Relaxed structures: Ni3Si

In Ni3Si, every Ni atom was replaced by Co, Pd or Pt. Each began in the structure of Ni3Si, and the atoms and the lattice relaxed within its symmetry.

Co3Si (Pm-3m), spin-polarized, relaxed in PBEsol (GPAW):
{"group": "Pm-3m", "cell": {"a": 3.447}, "sites": [["Co", "3c", 0, 0.5, 0.5], ["Si", "1a", 0, 0, 0]]}

Co3Si (Pm-3m), spin-polarized, relaxed in LDA (our DFT code):
{"group": "Pm-3m", "cell": {"a": 3.404}, "sites": [["Co", "3c", 0, 0.5, 0.5], ["Si", "1a", 0, 0, 0]]}

Co3Si (Pm-3m), spin-polarized, relaxed in OFR2 (VASP):
{"group": "Pm-3m", "cell": {"a": 3.429}, "sites": [["Co", "3c", 0, 0.5, 0.5], ["Si", "1a", 0, 0, 0]]}

Co3Si (Pm-3m), spin-polarized, relaxed in HISS (our DFT code):
{"group": "Pm-3m", "cell": {"a": 3.59}, "sites": [["Co", "3c", 0, 0.5, 0.5], ["Si", "1a", 0, 0, 0]]}

Pd3Si (Pm-3m), unstable to distortion according to a learned potential, relaxed in LDA (our DFT code):
{"group": "Pm-3m", "cell": {"a": 3.788}, "sites": [["Pd", "3c", 0, 0.5, 0.5], ["Si", "1a", 0, 0, 0]]}

Pd3Si (Pm-3m), unstable to distortion according to a learned potential, relaxed in OFR2 (VASP):
{"group": "Pm-3m", "cell": {"a": 3.824}, "sites": [["Pd", "3c", 0, 0.5, 0.5], ["Si", "1a", 0, 0, 0]]}

Pd3Si (Pm-3m), unstable to distortion according to a learned potential, relaxed in HISS (our DFT code):
{"group": "Pm-3m", "cell": {"a": 3.828}, "sites": [["Pd", "3c", 0, 0.5, 0.5], ["Si", "1a", 0, 0, 0]]}

Pt3Si (Pm-3m), unstable to distortion according to a learned potential, relaxed in LDA (our DFT code):
{"group": "Pm-3m", "cell": {"a": 3.843}, "sites": [["Pt", "3c", 0, 0.5, 0.5], ["Si", "1a", 0, 0, 0]]}

Pt3Si (Pm-3m), unstable to distortion according to a learned potential, relaxed in HISS (our DFT code):
{"group": "Pm-3m", "cell": {"a": 3.856}, "sites": [["Pt", "3c", 0, 0.5, 0.5], ["Si", "1a", 0, 0, 0]]}

Pd3Si (Pm-3m), held on the lattice of Ni3Si, relaxed in LDA (our DFT code):
{"group": "Pm-3m", "cell": {"a": 3.428}, "sites": [["Pd", "3c", 0, 0.5, 0.5], ["Si", "1a", 0, 0, 0]]}

Pd3Si (Pm-3m), held on the lattice of Ni3Si, relaxed in OFR2 (VASP):
{"group": "Pm-3m", "cell": {"a": 3.459}, "sites": [["Pd", "3c", 0, 0.5, 0.5], ["Si", "1a", 0, 0, 0]]}

Pd3Si (Pm-3m), held on the lattice of Ni3Si, relaxed in HISS (our DFT code):
{"group": "Pm-3m", "cell": {"a": 3.442}, "sites": [["Pd", "3c", 0, 0.5, 0.5], ["Si", "1a", 0, 0, 0]]}
